Crystal record: ZrNbB4 (Pmma)

ZrNbB4 was modelled from ZrB2 (P6/mmm) by making a 2 + 2 superlattice of Zr and Nb (10-10) planes.

Our DFT code relaxed the cell in r2SCAN, with our DFT code's soft PAW datasets, plane waves to 500 eV, Gaussian smearing of 0.1 eV. A copy was also relaxed with PBEsol (our DFT code).

Computing times, on virtual CPUs of a shared AMD EPYC server
Method | k-points | One run
r2SCAN (our DFT code) | 11×10×3 | 56 s on 1 CPU
PBEsol (our DFT code) | 11×10×3 | 30 s on 1 CPU
SCAN (VASP) | 11×10×3 | not given
TM (VASP) | 11×10×3 | not given
HSE06 (our DFT code) | 10×10×3 | 3 min on 4 CPUs
HISS+SOC (our DFT code) | 10×10×3 | 5 min on 16 CPUs
One run is the wall time to compute the 12-atom cell from scratch, at fixed geometry with those k-points, plus any analysis of its bands, orbitals and charges, which differs between methods.

The resistivity is only the part that phonons cause in a perfect, ordered crystal, by the Boltzmann equation with harmonic phonons and no thermal expansion. In tests, half of 74 compounds measured 1.1 to 2 times r2SCAN's value, or 1.2 to 2.1 times PBEsol's, in part from their defects. A quarter measured more, carbides often several times as much, and a few about a third less than was computed. The mean over directions is the inverse of the mean conductivity, and is near a polycrystal's value.

The crystal is orthorhombic (Pmma). Its primitive cell in JSON:
{"lattice_angstrom": [[3.1318, 0.0, 0.0], [0.0, 3.4522, 0.0], [0.0, 0.0, 10.8171]], "species": ["B", "B", "B", "B", "B", "B", "B", "B", "Nb", "Nb", "Zr", "Zr"], "fractional": [[0.5, 0.5, 0.0841], [0.5, 0.5, 0.5828], [0.0, 0.5, 0.3292], [0.0, 0.5, 0.8378], [0.0, 0.5, 0.1659], [0.0, 0.5, 0.6672], [0.5, 0.5, 0.4122], [0.5, 0.5, 0.9208], [0.0, 0.0, 0.0042], [0.5, 0.0, 0.2458], [0.0, 0.0, 0.4968], [0.5, 0.0, 0.7532]]}

Property | Method and value
Formation energy (eV/atom) | r2SCAN gives −0.901, PBEsol gives −0.927
Volume per atom (Å³) | r2SCAN gives 9.75, PBEsol gives 9.57
Resistivity from phonons at 300 K (mean over directions), in μΩ cm | r2SCAN gives 14.05, PBEsol gives 11.95
Bulk modulus (GPa) | PBEsol gives 274

It has no band gap in r2SCAN, and the states at the Fermi level are mainly Nb d and Zr d. It has none in HSE06 or HISS+SOC either.

At 0 K, r2SCAN finds no imaginary vibration in a supercell of 384 atoms.